Tetragonal CaLa2GeN from first principles

This crystal was built from CaLa2SnN (P4/mmm) by replacing Sn by Ge.

How was it computed?
Structure relaxed by r2SCAN in our DFT code. Relaxed separately: the hybrid HSE06 (our DFT code) and PBEsol (our DFT code).

Computing times, on virtual CPUs of a shared AMD EPYC server
Method | k-points | One run
r2SCAN (our DFT code) | 7×7×7 | 28 s on 1 CPU
r2SCAN (VASP) | 7×7×7 | not given
PBEsol (our DFT code) | 7×7×7 | 25 s on 1 CPU
revTPSS (VASP) | 7×7×7 | not given
TM (VASP) | 7×7×7 | not given
HISS (our DFT code) | 6×6×6 | 1.9 min on 2 CPUs
HSE06 (our DFT code) | 6×6×6 | 1.8 min on 2 CPUs
One run is the wall time to compute the 5-atom cell from scratch, at fixed geometry with those k-points, plus any analysis of its bands, orbitals and charges, which differs between methods.

A machine-learned potential finds that this structure, once disturbed, distorts and gains at least 12 meV per atom. HSE06 tends to make a metal's bands too wide and its moments too large, so a GGA is often nearer to measurement. The density of states is a broadened average over interpolated bands, and can be 20% or more from the value at the Fermi level itself.

Where are the atoms?
data_CaLa2GeN
_symmetry_space_group_name_H-M 'P4/mmm'
_symmetry_Int_Tables_number 123
_cell_length_a 5.025
_cell_length_b 5.025
_cell_length_c 4.811
_cell_angle_alpha 90
_cell_angle_beta 90
_cell_angle_gamma 90
loop_
_atom_site_label
_atom_site_fract_x
_atom_site_fract_y
_atom_site_fract_z
N1 0 0 0.5
Ca1 0 0 0
Ge1 0.5 0.5 0
La1 0 0.5 0.5

What does the calculation predict?
Formation energy (eV/atom): r2SCAN gives −1.048, HSE06 gives −0.957, PBEsol gives −0.958
Volume per atom (Å³): r2SCAN gives 24.29, HSE06 gives 24.26, PBEsol gives 23.50
Bulk modulus (GPa): HSE06 gives 73, PBEsol gives 74
Density of states at E_F (states/eV per atom): r2SCAN gives 0.43, HSE06 gives 0.33, PBEsol gives 0.46
Shear modulus (GPa): HSE06 gives 49, PBEsol gives 47
Debye temperature from elasticity (K): HSE06 gives 339, PBEsol gives 329

It has no band gap in r2SCAN, and the states at the Fermi level are mainly La d. It has none in HISS or HSE06 either.

What is known of its stability?
At 0 K, r2SCAN finds no imaginary vibration at the zone centre, though the machine-learned potential PET-MAD-S 1.6 finds it unstable, with imaginary vibration in a supercell of 40 atoms (down to 65i cm⁻¹).